Monoclinic SrBiMnO4 from first principles

The starting structure is that of BaGaAlO4 (C2), with Al replaced by Mn, Ba replaced by Sr, and Ga replaced by Bi.

VASP relaxed the atoms and the lattice in PBE+U, with PBE PAW potentials (O, Mn_pv, Sr_sv, Bi), a 520 eV cutoff, Gaussian smearing of 0.05 eV, U = 3.9 eV on Mn d and 5×5×4 k-points along the computed cell's own vectors. r2SCAN was run once at that geometry, with no U, from the same starting spins. The spins are collinear and spin–orbit coupling is left out, so no moment has an orbital part. An atom's moment is the part within a sphere round it, so the atoms' moments needn't add up to the cell's. In a test, such moments on V to Ni lay typically 0.2 to 0.4 μB from measured ordered moments. In a test, a search of spin orders like the one below ended with antiparallel spins for three in four known antiferromagnets, and with parallel ones for seven in eight ferromagnets.

Computing times, on virtual CPUs of a shared server
Method | k-points | Work | Runs | Total CPU time
PBE+U (VASP) | 5×5×4 | 1 cell of 14 atoms, relaxed | 8 | 3.8 h
r2SCAN (VASP) | 5×5×4 | 1 cell of 14 atoms, fixed geometry | 1 | 30 min
A total includes any relaxation, mostly from another method's geometry, and further runs for band edges, spin states, other properties or references, whose cells and meshes can differ.

The atoms moved far, or the cell changed much in shape, as it relaxed. So its bonds may not be those of the starting structure. The PBE+U formation energy is against the pure elements, each relaxed by the same method but with no U on Mn. It includes the fitted corrections of Wang et al. (2021) that the Materials Project uses: −0.687 eV for each O and −1.668 eV for each Mn. In a test on known compounds, such values lay typically 0.05 eV per atom from measured enthalpies, and over 0.18 in one case of ten. It doesn't show whether the crystal is stable against other compounds.

Property | Method and value
Net spin moment of the 14-atom cell | PBE+U gives 8.00 μB, r2SCAN gives 7.99 μB
Formation energy | PBE+U gives −2.138 eV/atom
Volume | PBE+U gives 15.03 Å³ per atom

In PBE+U the state given has parallel spins, and a gap at the computed k-points. Its spins started with sizes of 5 μB on Mn. The crystal was first relaxed from a start with parallel spins, and two other patterns of signs were then tried at that geometry. The first state is the one given. The nearest other had antiparallel spins that cancel, and lay 3 meV per atom of Mn above it. So small a difference leaves the true order open. The relaxation kept the symmetry of the atoms and their starting spins. Any distortions of under 0.02 Å were then averaged out.

The crystal is monoclinic, C2 (No. 5), with a = 11.493 Å, b = 5.801 Å, c = 7.190 Å, β = 118.6°. These and the sites are of the conventional cell, and the computed one has 14 atoms.

Element | Site | Position | Spin moment in PBE+U (μB) | Spin moment in r2SCAN (μB)
O | 4c | 0.0897, 0.3514, 0.2293 | −0.04 | 0.00
O | 2b | 0, 0.6473, 1/2 | 0.00 | 0.01
O | 4c | 0.1765, 0.0956, 0.5949 | 0.02 | 0.04
O | 2a | 0, 0.7401, 0 | −0.08 | −0.03
O | 4c | 0.2470, 0.2727, 0.0017 | −0.02 | 0.03
Mn | 4c | 0.1541, 0.5327, 0.0727 | 3.92 | 3.76
Sr | 4c | 0.0448, 0.0071, 0.7772 | 0.00 | 0.00
Bi | 4c | 0.1851, 0.4743, 0.5630 | 0.01 | 0.01